Relaxed structures: Hf3ZrSe7Te

One point defect at a time was put into Hf3ZrSe7Te: Se vacancy (site 5 of 7); Hf vacancy (site 2 of 3). The perfect cell has 36 atoms. Its lattice was held, and the atoms relaxed.

Hf3ZrSe7Te (P3m1), relaxed in r2SCAN+D3(BJ) (VASP):
{"group": "P3m1", "cell": {"a": 3.774, "c": 25.134}, "sites": [["Hf", "1a", 0, 0, 0.2528], ["Hf", "1a", 0, 0, 0.4986], ["Hf", "1a", 0, 0, 0.7443], ["Se", "1b", "1/3", "2/3", 0.07], ["Se", "1b", "1/3", "2/3", 0.3141], ["Se", "1b", "1/3", "2/3", 0.5599], ["Se", "1b", "1/3", "2/3", 0.8057], ["Se", "1c", "2/3", "1/3", 0.1915], ["Se", "1c", "2/3", "1/3", 0.4373], ["Se", "1c", "2/3", "1/3", 0.683], ["Te", "1c", "2/3", "1/3", 0.9335], ["Zr", "1a", 0, 0, 0.0094]]}

Hf3ZrSe7Te (P3m1), relaxed in rev-vdW-DF2 (Quantum ESPRESSO):
{"group": "P3m1", "cell": {"a": 3.757, "c": 25.134}, "sites": [["Hf", "1a", 0, 0, 0.256], ["Hf", "1a", 0, 0, 0.501], ["Hf", "1a", 0, 0, 0.7468], ["Se", "1b", "1/3", "2/3", 0.1934], ["Se", "1b", "1/3", "2/3", 0.4386], ["Se", "1b", "1/3", "2/3", 0.6844], ["Se", "1b", "1/3", "2/3", 0.9295], ["Se", "1c", "2/3", "1/3", 0.3184], ["Se", "1c", "2/3", "1/3", 0.5635], ["Se", "1c", "2/3", "1/3", 0.8093], ["Te", "1c", "2/3", "1/3", 0.0679], ["Zr", "1a", 0, 0, 0.991]]}

A neutral Se vacancy (site 5 of 7) in Hf3ZrSe7Te (P3m1), 36-atom cell, relaxed in r2SCAN+D3(BJ) (VASP):
{"group": "P31m", "cell": {"a": 6.537, "c": 25.134}, "sites": [["Hf", "3c", 0, 0.6126, 0.4976], ["Hf", "3c", 0, 0.6663, 0.2559], ["Hf", "3c", 0, 0.6666, 0.7473], ["Se", "1a", 0, 0, 0.3171], ["Se", "1a", 0, 0, 0.8084], ["Se", "2b", "1/3", "2/3", 0.3177], ["Se", "2b", "1/3", "2/3", 0.5648], ["Se", "2b", "1/3", "2/3", 0.8084], ["Se", "3c", 0, 0.299, 0.441], ["Se", "3c", 0, 0.3328, 0.6856], ["Se", "3c", 0, 0.3333, 0.1946], ["Se", "3c", 0, 0.3333, 0.9301], ["Te", "1a", 0, 0, 0.0667], ["Te", "2b", "1/3", "2/3", 0.0667], ["Zr", "3c", 0, 0.6667, 0.9908]]}

A neutral Se vacancy (site 5 of 7) in Hf3ZrSe7Te (P3m1), 36-atom cell, relaxed in rev-vdW-DF2 (Quantum ESPRESSO):
{"group": "P31m", "cell": {"a": 6.507, "c": 25.134}, "sites": [["Hf", "3c", 0, 0.6146, 0.4972], ["Hf", "3c", 0, 0.6661, 0.2554], ["Hf", "3c", 0, 0.6666, 0.7478], ["Se", "1a", 0, 0, 0.3177], ["Se", "1a", 0, 0, 0.8101], ["Se", "2b", "1/3", "2/3", 0.3183], ["Se", "2b", "1/3", "2/3", 0.5653], ["Se", "2b", "1/3", "2/3", 0.8101], ["Se", "3c", 0, 0.3017, 0.4389], ["Se", "3c", 0, 0.3328, 0.6851], ["Se", "3c", 0, 0.3332, 0.193], ["Se", "3c", 0, "1/3", 0.9298], ["Te", "1a", 0, 0, 0.0682], ["Te", "2b", "1/3", "2/3", 0.0682], ["Zr", "3c", 0, 0.6667, 0.9914]]}

A neutral Hf vacancy (site 2 of 3) in Hf3ZrSe7Te (P3m1), 36-atom cell, relaxed in r2SCAN+D3(BJ) (VASP):
{"group": "P31m", "cell": {"a": 6.537, "c": 25.134}, "sites": [["Hf", "1a", 0, 0, 0.2609], ["Hf", "1a", 0, 0, 0.7422], ["Hf", "2b", "1/3", "2/3", 0.2605], ["Hf", "2b", "1/3", "2/3", 0.5014], ["Hf", "2b", "1/3", "2/3", 0.7425], ["Se", "3c", 0, 0.3254, 0.5583], ["Se", "3c", 0, 0.333, 0.8041], ["Se", "3c", 0, 0.3338, 0.3218], ["Se", "3c", 0, 0.6662, 0.6812], ["Se", "3c", 0, 0.6667, 0.9298], ["Se", "3c", 0, 0.667, 0.1989], ["Se", "3c", 0, 0.6746, 0.4444], ["Te", "3c", 0, 0.3333, 0.0666], ["Zr", "1a", 0, 0, 0.9904], ["Zr", "2b", "1/3", "2/3", 0.9904]]}

A neutral Hf vacancy (site 2 of 3) in Hf3ZrSe7Te (P3m1), 36-atom cell, relaxed in rev-vdW-DF2 (Quantum ESPRESSO):
{"group": "P31m", "cell": {"a": 6.507, "c": 25.134}, "sites": [["Hf", "1a", 0, 0, 0.2602], ["Hf", "1a", 0, 0, 0.7426], ["Hf", "2b", "1/3", "2/3", 0.2599], ["Hf", "2b", "1/3", "2/3", 0.501], ["Hf", "2b", "1/3", "2/3", 0.7429], ["Se", "3c", 0, 0.3254, 0.5594], ["Se", "3c", 0, 0.3329, 0.8056], ["Se", "3c", 0, 0.3339, 0.3224], ["Se", "3c", 0, 0.6661, 0.6804], ["Se", "3c", 0, 0.6667, 0.9294], ["Se", "3c", 0, 0.6671, 0.1971], ["Se", "3c", 0, 0.6749, 0.4427], ["Te", "3c", 0, 0.3333, 0.0681], ["Zr", "1a", 0, 0, 0.9909], ["Zr", "2b", "1/3", "2/3", 0.9909]]}
